Relaxed structures: Cs4Au2HCl

One point defect at a time was put into Cs4Au2HCl: Cs vacancy (next to 3 Au, 2 Cl and 1 H); Cl interstitial. The perfect cell has 32 atoms. Its lattice was held, and the atoms relaxed.

Cs4Au2HCl (P2/m), relaxed in r2SCAN (VASP):
{"group": "P2/m", "cell": {"a": 8.558, "b": 4.937, "c": 8.691, "beta": 109.08}, "sites": [["Au", "1a", 0, 0, 0], ["Au", "1e", 0.5, 0.5, 0], ["Cl", "1g", 0.5, 0, 0.5], ["Cs", "2m", 0.2341, 0, 0.7265], ["Cs", "2n", 0.2468, 0.5, 0.268], ["H", "1f", 0, 0.5, 0.5]]}

Cs4Au2HCl (P2/m), relaxed in PBEsol (GPAW):
{"group": "P2/m", "cell": {"a": 8.386, "b": 4.836, "c": 8.559, "beta": 108.97}, "sites": [["Au", "1a", 0, 0, 0], ["Au", "1e", 0.5, 0.5, 0], ["Cl", "1g", 0.5, 0, 0.5], ["Cs", "2m", 0.2342, 0, 0.7269], ["Cs", "2n", 0.2463, 0.5, 0.2673], ["H", "1f", 0, 0.5, 0.5]]}

A neutral Cl interstitial in Cs4Au2HCl (P2/m), 32-atom cell, relaxed in r2SCAN (VASP):
33
Lattice="5.7168 0 8.2137 -8.5582 9.8749 -0.0006 -8.5582 -9.8749 -0.0006" pbc="T T T"
Au -2.634 -2.299 0.144
Cl -4.218 2.55 0.084
Au -9.074 5.54 0.099
Cs -11.109 -4.781 1.905
Cs -11.462 0.413 1.984
Cs -7.15 2.634 1.958
Cs -7.288 7.716 2.155
Cs -7.219 -2.245 2.407
Cs -7.434 -7.255 2.482
Cs -2.995 -4.928 2.575
Cs -2.79 0.403 2.709
Cl -5.528 5.061 3.656
H -9.899 -2.179 3.812
H -10.061 2.492 3.935
Cl -5.672 -9.643 4.123
H -1.604 3.016 4.107
H -1.378 -2.235 4.247
Cl -5.819 0.287 4.278
Cl -5.873 -4.807 4.429
Cs -8.587 4.959 5.092
Cs -3.876 7.468 5.309
Cs -8.82 0.265 6.037
Cs -4.062 -2.367 6.114
Cs -4.199 -7.277 6.238
Cs -4.503 2.883 6.179
Cs -0.204 4.918 6.285
Cs 0.445 -0.377 6.563
Au -1.713 -4.826 8.112
Au -2.803 0.229 8.084
Au 0.837 -3.725 8.205
Au -7.152 -2.242 8.173
Au 4.996 -0.348 8.19
Au -7.833 3.294 8.158

A neutral Cl interstitial in Cs4Au2HCl (P2/m), 32-atom cell, relaxed in PBEsol (GPAW):
33
Lattice="5.6031 0 8.0949 -8.3865 9.6728 -0.0016 -8.3865 -9.6728 -0.0016" pbc="T T T"
Au -2.541 -2.229 0.143
Cl -4.144 2.503 0.067
Au -8.873 5.433 0.086
Cs -10.898 -4.682 1.878
Cs -7.013 2.583 1.923
Cs -11.241 0.403 1.957
Cs -7.129 7.554 2.117
Cs -7.083 -2.202 2.363
Cs -7.298 -7.105 2.466
Cs -2.925 -4.824 2.528
Cs -2.727 0.398 2.652
Cl -5.421 4.954 3.619
H -9.695 -2.145 3.769
H -9.855 2.443 3.865
H -1.589 2.962 4.043
Cl -5.567 -9.446 4.075
H -1.368 -2.216 4.166
Cl -5.691 0.28 4.202
Cl -5.75 -4.699 4.357
Cs -8.426 4.848 5.031
Cs -3.793 7.325 5.241
Cs -8.627 0.251 5.94
Cs -3.979 -2.322 6.033
Cs -4.112 -7.119 6.146
Cs -4.4 2.818 6.092
Cs -0.199 4.838 6.179
Cs 0.423 -0.376 6.475
Au -1.716 -4.756 7.999
Au -2.754 0.214 7.98
Au -7.715 3.195 8.043
Au 0.821 -3.656 8.086
Au -6.999 -2.195 8.055
Au 4.966 -0.286 8.078
